Relaxed structures: Ta2Nb2Ru5Co

The Ta and Nb atoms of Ta2Nb2Ru5Co were arranged in different patterns on the sites that they share. All patterns used one cell of 20 atoms with 8 of these sites, and the atoms and the lattice relaxed.

Ta2Nb2Ru5Co (Cm), Cm order with 80% unlike pairs, relaxed in r2SCAN:
{"group": "Cm", "cell": {"a": 14.22, "b": 4.205, "c": 5.359, "beta": 110.28}, "sites": [["Co", "2a", 0.0008, 0, 0.0062], ["Nb", "2a", 0.1944, 0, 0.1257], ["Nb", "2a", 0.4176, 0, 0.6591], ["Ru", "2a", 0.1138, 0.5, 0.8607], ["Ru", "2a", 0.2042, 0, 0.6203], ["Ru", "2a", 0.2954, 0.5, 0.3752], ["Ru", "2a", 0.3866, 0, 0.1403], ["Ru", "2a", 0.4993, 0.5, 0.5015], ["Ta", "2a", 0.0828, 0.5, 0.3415], ["Ta", "2a", 0.3053, 0.5, 0.8696]]}

Ta2Nb2Ru5Co (started in Cm), Cm order with 80% unlike pairs, relaxed in PBEsol (doubtful: it relaxed to a cell whose proportions differ from the given one's by over 8%):
20
Lattice="-1.8304 4.1745 5.0131 -1.8312 -4.1743 5.0127 7.0653 -2.0866 -0.0035" pbc="T T T"
Ru 3.486 -2.087 1.899
Ru -0.903 0 2.498
Ru 1.747 0 3.133
Ta 4.684 -4.174 3.304
Ta 4.684 0.001 3.304
Ru 0.028 -2.087 4.296
Ru 0.029 2.088 4.296
Nb 2.72 -2.087 4.378
Nb 2.72 2.087 4.378
Co 5.234 -2.086 4.985
Ta 0.68 -4.174 5.665
Ru 3.372 -4.174 5.72
Ta 0.68 0 5.665
Ru 3.373 0 5.72
Nb -1.285 -2.087 6.715
Nb -1.284 2.087 6.715
Ru 1.655 -2.087 6.912
Ru -2.734 0 7.511
Ru -0.084 0 8.146
Co 3.403 -2.086 9.998

Ta2Nb2Ru5Co (Cm), Cm order with 60% unlike pairs, relaxed in r2SCAN:
{"group": "Cm", "cell": {"a": 14.222, "b": 4.205, "c": 5.359, "beta": 110.28}, "sites": [["Co", "2a", 0.4992, 0.5, 0.9991], ["Nb", "2a", 0.0827, 0.5, 0.3462], ["Nb", "2a", 0.1947, 0, 0.1342], ["Ru", "2a", 0.0017, 0, 0.502], ["Ru", "2a", 0.1145, 0.5, 0.8652], ["Ru", "2a", 0.2061, 0, 0.6299], ["Ru", "2a", 0.2973, 0.5, 0.3851], ["Ru", "2a", 0.3874, 0, 0.1449], ["Ta", "2a", 0.3056, 0.5, 0.8783], ["Ta", "2a", 0.4176, 0, 0.6641]]}

Ta2Nb2Ru5Co (started in Cm), Cm order with 60% unlike pairs, relaxed in PBEsol (doubtful: it relaxed to a cell whose proportions differ from the given one's by over 8%):
20
Lattice="-1.8302 4.1738 5.0132 -1.831 -4.1737 5.0128 7.0661 -2.0862 -0.003" pbc="T T T"
Ru 3.481 -2.087 1.854
Ru 6.134 -2.086 2.492
Ru 1.741 0 3.087
Nb 4.692 -4.173 3.281
Nb 4.692 0.001 3.281
Ru 0.025 -2.086 4.275
Nb 2.733 -2.087 4.338
Ru 0.025 2.088 4.275
Nb 2.733 2.087 4.338
Co -1.826 0 5.008
Ta 0.692 -4.173 5.623
Ta 0.693 0 5.624
Ru 3.37 -4.174 5.699
Ru 3.371 0 5.699
Ta -1.276 -2.087 6.691
Ta -1.276 2.087 6.691
Ru 1.651 -2.086 6.867
Ru 4.304 -2.086 7.505
Ru -0.089 0 8.1
Co -3.657 0 10.021

Ta2Nb2Ru5Co (C2/m), relaxed in r2SCAN:
{"group": "C2/m", "cell": {"a": 14.208, "b": 4.21, "c": 5.353, "beta": 110.23}, "sites": [["Co", "2a", 0, 0, 0], ["Nb", "4i", 0.1942, 0, 0.1287], ["Ru", "2c", 0, 0, 0.5], ["Ru", "4i", 0.114, 0.5, 0.8615], ["Ru", "4i", 0.2041, 0, 0.6214], ["Ta", "4i", 0.0823, 0.5, 0.3418]]}

Ta2Nb2Ru5Co (started in C2/m), relaxed in PBEsol (doubtful: it relaxed to a cell whose proportions differ from the given one's by over 8%):
{"group": "P-1", "cell": {"a": 4.179, "b": 5.332, "c": 7.361, "alpha": 70.8, "beta": 73.52, "gamma": 90.0}, "sites": [["Co", "1b", 0, 0, 0.5], ["Nb", "2i", 0.1941, 0.1288, 0.1119], ["Ru", "1g", 0, 0.5, 0.5], ["Ru", "2i", 0.2043, 0.6221, 0.0915], ["Ru", "2i", 0.3861, 0.1407, 0.7276], ["Ta", "2i", 0.4173, 0.6594, 0.6655]]}

Ta2Nb2Ru5Co (P-1), relaxed in PBEsol (doubtful: it relaxed to a cell whose proportions differ from the given one's by over 8%):
{"group": "P-1", "cell": {"a": 6.775, "b": 6.775, "c": 7.367, "alpha": 64.3, "beta": 85.14, "gamma": 76.06}, "sites": [["Co", "1a", 0, 0, 0], ["Co", "1e", 0.5, 0.5, 0], ["Nb", "2i", 0.033, 0.8389, 0.3877], ["Nb", "2i", 0.3793, 0.961, 0.8338], ["Ru", "2i", 0.1223, 0.7357, 0.7727], ["Ru", "2i", 0.209, 0.4141, 0.5909], ["Ru", "2i", 0.2507, 0.2485, 0.9993], ["Ru", "2i", 0.2904, 0.0866, 0.4084], ["Ru", "2i", 0.3779, 0.7645, 0.2255], ["Ta", "2i", 0.1221, 0.5381, 0.1653], ["Ta", "2i", 0.4669, 0.6616, 0.61]]}
